Orthorhombic Sc4CuAg5 from first principles

This crystal was derived from Sc2Ag3 (I4/mmm) by replacing 16.7% of the Ag by Cu in an ordered pattern.

Method
r2SCAN: meta-GGA DFT, gave the structure
HSE06: hybrid DFT, relaxed for itself
PBEsol: plane-wave DFT, relaxed for itself

Computing times, on virtual CPUs of a shared Intel Xeon server
Method | k-points | One run
r2SCAN | 7×7×7 | 2.8 min on 1 CPU
PBEsol | 7×7×7 | 98 s on 1 CPU
HSE06 | 7×7×7 | 86 s on 12 CPUs
One run is the wall time to compute the 10-atom cell from scratch, at fixed geometry with those k-points, plus any analysis of its bands, orbitals and charges, which differs between methods.

r2SCAN: This metal's shear constants change too much with the k-mesh or smearing to give. HSE06 tends to make a metal's bands too wide and its moments too large, so a GGA is often nearer to measurement. The density of states is a broadened average over interpolated bands, and can be 20% or more from the value at the Fermi level itself.

Structure
{"space_group": "Cmmm (No. 65)", "abc_angstrom": [4.899, 15.512, 4.898], "angles": [90, 90, 90], "sites": [["Sc", "4i", 0, 0.397, 0], ["Sc", "4j", 0, 0.1028, 0.5], ["Cu", "2a", 0, 0, 0], ["Ag", "2c", 0, 0.5, 0.5], ["Ag", "4i", 0, 0.2009, 0], ["Ag", "4j", 0, 0.2974, 0.5]]}

Properties
Property | r2SCAN | HSE06 | PBEsol
Formation energy (eV/atom) | −0.258 | −0.260 | −0.280
Volume per atom (Å³) | 18.61 | 18.95 | 18.08
Bulk modulus (GPa) | 94 | n/a | 99
Density of states within 0.4 eV of E_F (states/eV per atom) | 0.63 | 0.50 | 0.69
Shear modulus (GPa) | n/a | n/a | 28
Debye temperature from elasticity (K) | n/a | n/a | 254

It has no band gap in r2SCAN, and the states at the Fermi level are mainly Sc d. It has none in HSE06 either.

Stability
At 0 K, PBEsol finds a vibration that is very soft or unstable. Its r2SCAN energy of mixing from Sc2Ag3 and Sc2Cu3 in the I4/mmm structure is +14 meV/atom.